Relaxed structures: V3Ru3Ga2

In V3Ru3Ga2, every V atom was replaced by Nb, Mo or Ta. Each began in the structure of V3Ru3Ga2, and the atoms and the lattice relaxed within its symmetry.

V3Ru3Ga2 (R3m), relaxed in PBEsol:
{"group": "R3m", "cell": {"a": 4.207, "c": 20.647}, "sites": [["Ga", "3a", 0, 0, 0.2517], ["Ga", "3a", 0, 0, 0.7508], ["Ru", "3a", 0, 0, 0.1288], ["Ru", "3a", 0, 0, 0.376], ["Ru", "3a", 0, 0, 0.6245], ["V", "3a", 0, 0, 0.0001], ["V", "3a", 0, 0, 0.5002], ["V", "3a", 0, 0, 0.8766]]}

V3Ru3Ga2 (R3m), relaxed in r2SCAN+SOC:
{"group": "R3m", "cell": {"a": 4.227, "c": 20.726}, "sites": [["Ga", "3a", 0, 0, 0.2516], ["Ga", "3a", 0, 0, 0.7509], ["Ru", "3a", 0, 0, 0.1288], ["Ru", "3a", 0, 0, 0.3759], ["Ru", "3a", 0, 0, 0.6243], ["V", "3a", 0, 0, 0.0003], ["V", "3a", 0, 0, 0.5003], ["V", "3a", 0, 0, 0.8766]]}

V3Ru3Ga2 (R3m), relaxed in HSEsol:
{"group": "R3m", "cell": {"a": 4.187, "c": 20.422}, "sites": [["Ga", "3a", 0, 0, 0.2486], ["Ga", "3a", 0, 0, 0.7485], ["Ru", "3a", 0, 0, 0.376], ["Ru", "3a", 0, 0, 0.6242], ["Ru", "3a", 0, 0, 0.871], ["V", "3a", 0, 0, 0.0005], ["V", "3a", 0, 0, 0.1228], ["V", "3a", 0, 0, 0.4997]]}

V3Ru3Ga2 (R3m), relaxed in HSE06:
{"group": "R3m", "cell": {"a": 4.22, "c": 20.558}, "sites": [["Ga", "3a", 0, 0, 0.2515], ["Ga", "3a", 0, 0, 0.7514], ["Ru", "3a", 0, 0, 0.129], ["Ru", "3a", 0, 0, 0.3757], ["Ru", "3a", 0, 0, 0.6239], ["V", "3a", 0, 0, 0.5001], ["V", "3a", 0, 0, 0.8775], ["V", "3a", 0, 0, 0.9994]]}

Nb3Ru3Ga2 (R3m), relaxed in PBEsol:
{"group": "R3m", "cell": {"a": 4.386, "c": 21.605}, "sites": [["Ga", "3a", 0, 0, 0.2545], ["Ga", "3a", 0, 0, 0.7482], ["Nb", "3a", 0, 0, 0.0033], ["Nb", "3a", 0, 0, 0.4972], ["Nb", "3a", 0, 0, 0.8764], ["Ru", "3a", 0, 0, 0.1284], ["Ru", "3a", 0, 0, 0.3754], ["Ru", "3a", 0, 0, 0.6252]]}

Nb3Ru3Ga2 (R3m), relaxed in r2SCAN+SOC:
{"group": "R3m", "cell": {"a": 4.413, "c": 21.715}, "sites": [["Ga", "3a", 0, 0, 0.2544], ["Ga", "3a", 0, 0, 0.7482], ["Nb", "3a", 0, 0, 0.0035], ["Nb", "3a", 0, 0, 0.4972], ["Nb", "3a", 0, 0, 0.8764], ["Ru", "3a", 0, 0, 0.1285], ["Ru", "3a", 0, 0, 0.3753], ["Ru", "3a", 0, 0, 0.6252]]}

Nb3Ru3Ga2 (R3m), relaxed in HSE06:
{"group": "R3m", "cell": {"a": 4.401, "c": 21.602}, "sites": [["Ga", "3a", 0, 0, 0.2542], ["Ga", "3a", 0, 0, 0.7483], ["Nb", "3a", 0, 0, 0.0034], ["Nb", "3a", 0, 0, 0.4973], ["Nb", "3a", 0, 0, 0.8762], ["Ru", "3a", 0, 0, 0.1288], ["Ru", "3a", 0, 0, 0.3753], ["Ru", "3a", 0, 0, 0.6252]]}

Mo3Ru3Ga2 (R3m), relaxed in PBEsol:
{"group": "R3m", "cell": {"a": 4.318, "c": 21.123}, "sites": [["Ga", "3a", 0, 0, 0.2491], ["Ga", "3a", 0, 0, 0.7482], ["Mo", "3a", 0, 0, 0.0005], ["Mo", "3a", 0, 0, 0.1229], ["Mo", "3a", 0, 0, 0.4991], ["Ru", "3a", 0, 0, 0.3722], ["Ru", "3a", 0, 0, 0.6242], ["Ru", "3a", 0, 0, 0.875]]}

Mo3Ru3Ga2 (R3m), relaxed in r2SCAN+SOC:
{"group": "R3m", "cell": {"a": 4.337, "c": 21.248}, "sites": [["Ga", "3a", 0, 0, 0.2517], ["Ga", "3a", 0, 0, 0.751], ["Mo", "3a", 0, 0, 0.5007], ["Mo", "3a", 0, 0, 0.8772], ["Mo", "3a", 0, 0, 0.9996], ["Ru", "3a", 0, 0, 0.1248], ["Ru", "3a", 0, 0, 0.3757], ["Ru", "3a", 0, 0, 0.628]]}

Mo3Ru3Ga2 (R3m), relaxed in HSE06:
{"group": "R3m", "cell": {"a": 4.318, "c": 21.175}, "sites": [["Ga", "3a", 0, 0, 0.2516], ["Ga", "3a", 0, 0, 0.7512], ["Mo", "3a", 0, 0, 0.5005], ["Mo", "3a", 0, 0, 0.8774], ["Mo", "3a", 0, 0, 0.9991], ["Ru", "3a", 0, 0, 0.1248], ["Ru", "3a", 0, 0, 0.3758], ["Ru", "3a", 0, 0, 0.6284]]}

Ta3Ru3Ga2 (R3m), relaxed in PBEsol:
{"group": "R3m", "cell": {"a": 4.395, "c": 21.581}, "sites": [["Ga", "3a", 0, 0, 0.2516], ["Ga", "3a", 0, 0, 0.7459], ["Ru", "3a", 0, 0, 0.3755], ["Ru", "3a", 0, 0, 0.6248], ["Ru", "3a", 0, 0, 0.8711], ["Ta", "3a", 0, 0, 0.1232], ["Ta", "3a", 0, 0, 0.5033], ["Ta", "3a", 0, 0, 0.9958]]}

Ta3Ru3Ga2 (R3m), relaxed in r2SCAN+SOC:
{"group": "R3m", "cell": {"a": 4.414, "c": 21.663}, "sites": [["Ga", "3a", 0, 0, 0.2515], ["Ga", "3a", 0, 0, 0.7461], ["Ru", "3a", 0, 0, 0.3754], ["Ru", "3a", 0, 0, 0.6248], ["Ru", "3a", 0, 0, 0.8712], ["Ta", "3a", 0, 0, 0.1232], ["Ta", "3a", 0, 0, 0.5033], ["Ta", "3a", 0, 0, 0.9957]]}

Ta3Ru3Ga2 (R3m), relaxed in HSEsol:
{"group": "R3m", "cell": {"a": 4.379, "c": 21.453}, "sites": [["Ga", "3a", 0, 0, 0.2516], ["Ga", "3a", 0, 0, 0.7461], ["Ru", "3a", 0, 0, 0.3752], ["Ru", "3a", 0, 0, 0.6248], ["Ru", "3a", 0, 0, 0.871], ["Ta", "3a", 0, 0, 0.1235], ["Ta", "3a", 0, 0, 0.5033], ["Ta", "3a", 0, 0, 0.9958]]}

Ta3Ru3Ga2 (R3m), relaxed in HSE06:
{"group": "R3m", "cell": {"a": 4.411, "c": 21.597}, "sites": [["Ga", "3a", 0, 0, 0.2515], ["Ga", "3a", 0, 0, 0.7461], ["Ru", "3a", 0, 0, 0.3753], ["Ru", "3a", 0, 0, 0.6248], ["Ru", "3a", 0, 0, 0.8711], ["Ta", "3a", 0, 0, 0.1234], ["Ta", "3a", 0, 0, 0.5033], ["Ta", "3a", 0, 0, 0.9958]]}

Nb3Ru3Ga2 (R3m), held on the lattice of V3Ru3Ga2, relaxed in r2SCAN:
{"group": "R3m", "cell": {"a": 4.228, "c": 20.721}, "sites": [["Ga", "3a", 0, 0, 0.2538], ["Ga", "3a", 0, 0, 0.7486], ["Nb", "3a", 0, 0, 0.003], ["Nb", "3a", 0, 0, 0.4982], ["Nb", "3a", 0, 0, 0.8762], ["Ru", "3a", 0, 0, 0.1279], ["Ru", "3a", 0, 0, 0.3756], ["Ru", "3a", 0, 0, 0.6255]]}

Nb3Ru3Ga2 (R3m), held on the lattice of V3Ru3Ga2, relaxed in PBEsol:
{"group": "R3m", "cell": {"a": 4.207, "c": 20.646}, "sites": [["Ga", "3a", 0, 0, 0.2538], ["Ga", "3a", 0, 0, 0.7486], ["Nb", "3a", 0, 0, 0.0029], ["Nb", "3a", 0, 0, 0.4983], ["Nb", "3a", 0, 0, 0.8763], ["Ru", "3a", 0, 0, 0.1277], ["Ru", "3a", 0, 0, 0.3757], ["Ru", "3a", 0, 0, 0.6255]]}

Nb3Ru3Ga2 (R3m), held on the lattice of V3Ru3Ga2, relaxed in r2SCAN+SOC:
{"group": "R3m", "cell": {"a": 4.227, "c": 20.726}, "sites": [["Ga", "3a", 0, 0, 0.2538], ["Ga", "3a", 0, 0, 0.7486], ["Nb", "3a", 0, 0, 0.003], ["Nb", "3a", 0, 0, 0.4982], ["Nb", "3a", 0, 0, 0.8762], ["Ru", "3a", 0, 0, 0.1279], ["Ru", "3a", 0, 0, 0.3756], ["Ru", "3a", 0, 0, 0.6255]]}

Nb3Ru3Ga2 (R3m), held on the lattice of V3Ru3Ga2, relaxed in HSE06:
{"group": "R3m", "cell": {"a": 4.22, "c": 20.56}, "sites": [["Ga", "3a", 0, 0, 0.2514], ["Ga", "3a", 0, 0, 0.7463], ["Nb", "3a", 0, 0, 0.124], ["Nb", "3a", 0, 0, 0.5018], ["Nb", "3a", 0, 0, 0.997], ["Ru", "3a", 0, 0, 0.3746], ["Ru", "3a", 0, 0, 0.6245], ["Ru", "3a", 0, 0, 0.8717]]}
